TiV3 (Fm-3m)

The starting structure is a calculated one from the Alexandria database (agm001415758).

Method
We optimised the atoms and lattice with plane-wave r2SCAN in our DFT code, keeping the symmetry. For comparison we relaxed it with the hybrid HSE06 (our DFT code).

Computing times, on virtual CPUs of a shared AMD EPYC server
Method | k-points | One run
r2SCAN (our DFT code) | 11×11×11 | 18 s on 1 CPU
r2SCAN (VASP) | 11×11×11 | not given
OFR2 (VASP) | 11×11×11 | not given
r2SCAN+SOC (our DFT code) | 11×11×11 | 28 s on 1 CPU
HSE06 (our DFT code) | 9×9×9 | 23 s on 4 CPUs
RPA@r2SCAN (VASP) | n/a | not given
PBEsol+DMFT (w2dynamics) | 18×18×18 | not given
One run is the wall time to compute the 4-atom cell from scratch, at fixed geometry with those k-points, plus any analysis of its bands, orbitals and charges, which differs between methods. The RPA's time for a cell covers about twenty starts of its program, on the primitive cell and several k-meshes, which count as one run. DMFT's k-points and times are for primitive cells, which can have fewer atoms, and one run covers its bands and all the iterations of its loop.

r2SCAN: This metal's phonons change too much with the k-mesh or smearing to give. The plasma energy is the unscreened one, from the bands' slopes on the Fermi surface, which was sampled on a fine grid of its own, and not on the k-mesh. It is not the plasmon's energy, which is shifted by transitions between bands. Among metals that have been measured, Drude fits to optical data mostly come within 10% of such values for simple and noble metals. They are up to about 40% lower for transition metals and their compounds, and lower still for strongly correlated ones. The product ρλ of resistivity and mean free path follows from the Fermi surface alone, which was sampled on a fine grid of its own, and not on the k-mesh. It assumes one mean free path λ for all electrons, and gives neither ρ nor λ by itself. The smaller it is, the less resistivity a thin film's or wire's surfaces add. As a guide to real films it is rough: among metals that have been measured, fits to resistivity against thickness match it for some, and are larger for most, at times tenfold. HSE06 tends to make a metal's bands too wide and its moments too large, so a GGA is often nearer to measurement.

Structure
Cubic, Fm-3m (No. 225), with a = 6.091 Å
Ti 4a (0, 0, 0)
V 4b (0, 0, 1/2), 8c (1/4, 1/4, 1/4)

Properties
Property | r2SCAN | HSE06
Formation energy (eV/atom) | 0.083 | 0.120
Volume per atom (Å³) | 14.12 | 13.94
Drude plasma energy (mean over directions), in eV | 6.81 | n/a
Resistivity times mean free path, ρλ (mean over directions), in 10⁻¹⁶ Ω m² | 4.13 | n/a

It has no band gap in r2SCAN, and the states at the Fermi level are mainly V d and Ti d. It has none in HSE06 either. Dynamical mean-field theory (PBEsol+DMFT in w2dynamics; U = 3.7 eV and J = 0.57 eV on Ti d; U = 4.9 eV and J = 0.64 eV on V d) describes the paramagnet at 600 K. Such results depend on U and J. The paramagnet is a Fermi liquid. It has a mass enhancement of 1.4 and no large unscreened d moment.

Stability
At 0 K, r2SCAN finds no imaginary vibration at the zone centre, though PBEsol in our DFT code finds an imaginary vibration in a supercell of 256 atoms, which may only come from too few k-points. In r2SCAN it is unstable against its elements. The RPA's numerical error is about 5 meV per atom in a crystal with a clear gap and 15 in one without, or at times three times that, so it doesn't resolve smaller differences. In RPA@r2SCAN (VASP), at the r2SCAN geometry, this crystal's formation energy from the elements is 0.057 eV/atom.